Relaxed structures: MnCO3

A uniaxial stress strained MnCO3 along [11-20]. Positive strain is tensile. The atoms and the rest of the lattice relaxed, so that the only stress is the imposed one.

MnCO3 (R-3c), -1% uniaxial strain along [11-20], spin-polarized, relaxed in PBEsol (Quantum ESPRESSO):
{"group": "C2/c", "cell": {"a": 8.248, "b": 4.699, "c": 5.827, "beta": 117.84}, "sites": [["C", "4e", 0, 0.2504, 0.75], ["Mn", "4d", 0.25, 0.25, 0.5], ["O", "4e", 0, 0.4745, 0.25], ["O", "8f", 0.136, 0.1133, 0.7502]]}

MnCO3 (R-3c), -0.5% uniaxial strain along [11-20], spin-polarized, relaxed in PBEsol (Quantum ESPRESSO):
{"group": "C2/c", "cell": {"a": 8.234, "b": 4.722, "c": 5.823, "beta": 117.97}, "sites": [["C", "4e", 0, 0.2502, 0.25], ["Mn", "4c", 0.25, 0.25, 0], ["O", "4e", 0, 0.476, 0.75], ["O", "8f", 0.1361, 0.1135, 0.2501]]}

MnCO3 (R-3c), +0.5% uniaxial strain along [11-20], spin-polarized, relaxed in PBEsol (Quantum ESPRESSO):
{"group": "C2/c", "cell": {"a": 8.206, "b": 4.77, "c": 5.813, "beta": 118.22}, "sites": [["C", "4e", 0, 0.2501, 0.75], ["Mn", "4d", 0.25, 0.25, 0.5], ["O", "4e", 0, 0.0211, 0.25], ["O", "8f", 0.1364, 0.3859, 0.7499]]}

MnCO3 (R-3c), +1% uniaxial strain along [11-20], spin-polarized, relaxed in PBEsol (Quantum ESPRESSO):
{"group": "C2/c", "cell": {"a": 8.192, "b": 4.793, "c": 5.809, "beta": 118.35}, "sites": [["C", "4e", 0, 0.2503, 0.75], ["Mn", "4d", 0.25, 0.25, 0.5], ["O", "4e", 0, 0.0197, 0.25], ["O", "8f", 0.1365, 0.3856, 0.7497]]}

MnCO3 (R-3c), +1% uniaxial strain along [11-20], other dimensions held, spin-polarized, relaxed in PBEsol (Quantum ESPRESSO):
{"group": "C2/c", "cell": {"a": 8.22, "b": 4.793, "c": 5.818, "beta": 118.1}, "sites": [["C", "4e", 0, 0.2499, 0.25], ["Mn", "4c", 0.25, 0.25, 0], ["O", "4e", 0, 0.4801, 0.75], ["O", "8f", 0.1362, 0.1145, 0.2498]]}
